Relaxed structures: V5Se4

Films of V5Se4 with (110) faces were cut to different thicknesses. Each has the bulk's composition, and bare surfaces. The in-plane lattice was held at the bulk's, and all atoms relaxed.

The (110) surface of V5Se4 (I4/m), 6.5 Å film, spin-polarized, relaxed in r2SCAN (doubtful):
9
Lattice="6.7606 -0.0198 0 -0.8157 3.2392 0 0 0 17.4107" pbc="T T F"
Se 0.959 1.964 6.413
V 5.563 3.123 6.807
Se 4.207 1.059 7.195
V 2.061 0.519 8.271
V -0.408 1.62 8.705
V 3.884 2.7 9.14
Se 1.738 2.16 10.215
V 0.382 0.096 10.604
Se 4.986 1.256 10.997

The (110) surface of V5Se4 (I4/m), 6.5 Å film, spin-polarized, relaxed in PBEsol:
9
Lattice="6.7009 0.0031 0 -0.7978 3.1679 0 0 0 17.4107" pbc="T T F"
Se 0.922 1.917 6.451
V 5.473 3.063 6.899
Se 4.114 1.036 7.232
V 1.971 0.496 8.271
V -0.399 1.584 8.705
V 3.932 2.675 9.139
Se 1.789 2.135 10.179
V 0.43 0.108 10.511
Se 4.981 1.254 10.96

The (110) surface of V5Se4 (I4/m), 13.0 Å film, relaxed in r2SCAN:
18
Lattice="6.7606 -0.0198 0 -0.8157 3.2392 0 0 0 23.9065" pbc="T T F"
Se 0.745 1.91 6.399
V 5.349 3.069 7.015
Se 4.01 1.01 7.112
V 1.869 0.471 8.185
V -0.396 1.623 8.737
V 4.002 2.73 9.036
Se 1.746 2.162 10.062
V 0.437 0.11 10.739
Se 4.973 1.252 10.879
Se 1.38 0.347 13.028
V 5.916 1.49 13.167
Se 3.791 2.677 13.845
V 1.535 2.109 14.87
V 5.933 3.216 15.169
V 4.484 1.129 15.722
Se 2.342 0.59 16.794
V 0.188 1.77 16.892
Se 4.792 2.929 17.507

The (110) surface of V5Se4 (I4/m), 13.0 Å film, relaxed in PBEsol:
18
Lattice="6.7009 0.0031 0 -0.7978 3.1679 0 0 0 23.9065" pbc="T T F"
Se 0.881 1.906 6.444
V 5.445 3.055 6.985
Se 4.08 1.028 7.189
V 1.973 0.497 8.253
V -0.372 1.591 8.734
V 3.904 2.668 9.109
Se 1.733 2.121 10.124
V 0.433 0.109 10.808
Se 4.913 1.237 10.871
Se 1.389 0.35 13.035
V 5.869 1.478 13.098
Se 3.771 2.634 13.782
V 1.6 2.087 14.797
V 5.876 3.164 15.173
V 4.329 1.09 15.653
Se 2.222 0.56 16.718
V 0.06 1.699 16.922
Se 4.623 2.849 17.462

The (110) surface of V5Se4 (I4/m), 19.5 Å film, relaxed in r2SCAN:
27
Lattice="6.7606 -0.0198 0 -0.8157 3.2392 0 0 0 30.4022" pbc="T T F"
Se 0.785 1.92 6.369
V 5.397 3.081 6.987
Se 4.054 1.021 7.113
V 1.9 0.479 8.159
V -0.378 1.627 8.708
V 4.016 2.734 9.035
Se 1.765 2.167 10.034
V 0.458 0.115 10.704
Se 4.993 1.257 10.866
Se 1.352 0.34 12.971
V 5.887 1.483 13.187
Se 3.772 2.672 13.807
V 1.551 2.113 14.72
V 0 0 15.201
V 4.394 1.107 15.682
Se 2.172 0.547 16.596
V 0.058 1.737 17.215
Se 4.593 2.879 17.431
Se 0.952 1.962 19.537
V 5.487 3.104 19.699
Se 4.18 1.053 20.368
V 1.929 0.486 21.367
V 6.323 1.592 21.694
V 4.044 2.741 22.243
Se 1.891 2.198 23.29
V 0.548 0.138 23.415
Se 5.16 1.299 24.033

The (110) surface of V5Se4 (I4/m), 19.5 Å film, relaxed in PBEsol:
27
Lattice="6.7009 0.0031 0 -0.7978 3.1679 0 0 0 30.4022" pbc="T T F"
Se 0.896 1.91 6.44
V 5.454 3.058 6.973
Se 4.096 1.032 7.199
V 1.978 0.498 8.243
V -0.363 1.593 8.728
V 3.924 2.673 9.126
Se 1.746 2.124 10.118
V 0.455 0.115 10.781
Se 4.929 1.241 10.883
Se 1.371 0.345 13.005
V 5.844 1.472 13.149
Se 3.763 2.632 13.784
V 1.583 2.083 14.732
V 0 0 15.201
V 4.32 1.088 15.67
Se 2.14 0.539 16.618
V 0.06 1.699 17.253
Se 4.532 2.826 17.397
Se 0.974 1.93 19.519
V 5.448 3.056 19.621
Se 4.157 1.047 20.285
V 1.979 0.498 21.277
V 6.266 1.578 21.674
V 3.925 2.673 22.159
Se 1.807 2.139 23.203
V 0.449 0.113 23.43
Se 5.008 1.261 23.963
